Crystal record: NbTa3Al4 (Pmmm)

NbTa3Al4 was built from NbTi3Si4 (Pmm2; itself made from TiSi by substitution) by replacing Ti by Ta, then replacing Si by Al.

VASP relaxed the cell in PBE, with PBE PAW potentials (Al, Nb_sv, Ta_pv), a 500 eV cutoff, Gaussian smearing of 0.1 eV.

Computing times, on virtual CPUs of a shared server
Method | k-points | One run
PBE (VASP) | 11×8×5 | 4.9 min on 1 CPU
One run is the wall time to compute the 8-atom cell from scratch, at fixed geometry with those k-points, plus any analysis of its bands, orbitals and charges, which differs between methods.

The cell's proportions changed by 25% as it relaxed. The density of states is a broadened average over interpolated bands, and can be 20% or more from the value at the Fermi level itself.

{"space_group": "Pmmm (No. 47)", "abc_angstrom": [3.779, 4.207, 8.456], "angles": [90, 90, 90], "sites": [["Al", "2r", 0, 0.5, 0.2499], ["Al", "2s", 0.5, 0, 0.2502], ["Ta", "1h", 0.5, 0.5, 0.5], ["Ta", "1f", 0.5, 0.5, 0], ["Ta", "1a", 0, 0, 0], ["Nb", "1c", 0, 0, 0.5]]}

Formation energy (eV/atom): PBE gives −0.246
Volume per atom (Å³): PBE gives 16.80
Density of states at E_F (states/eV per atom): PBE gives 0.37

It has no band gap in PBE, and the states at the Fermi level are mainly Ta d and Nb d. The machine-learned potential SevenNet-l3i5 has no result, as it relaxes the parent to another structure.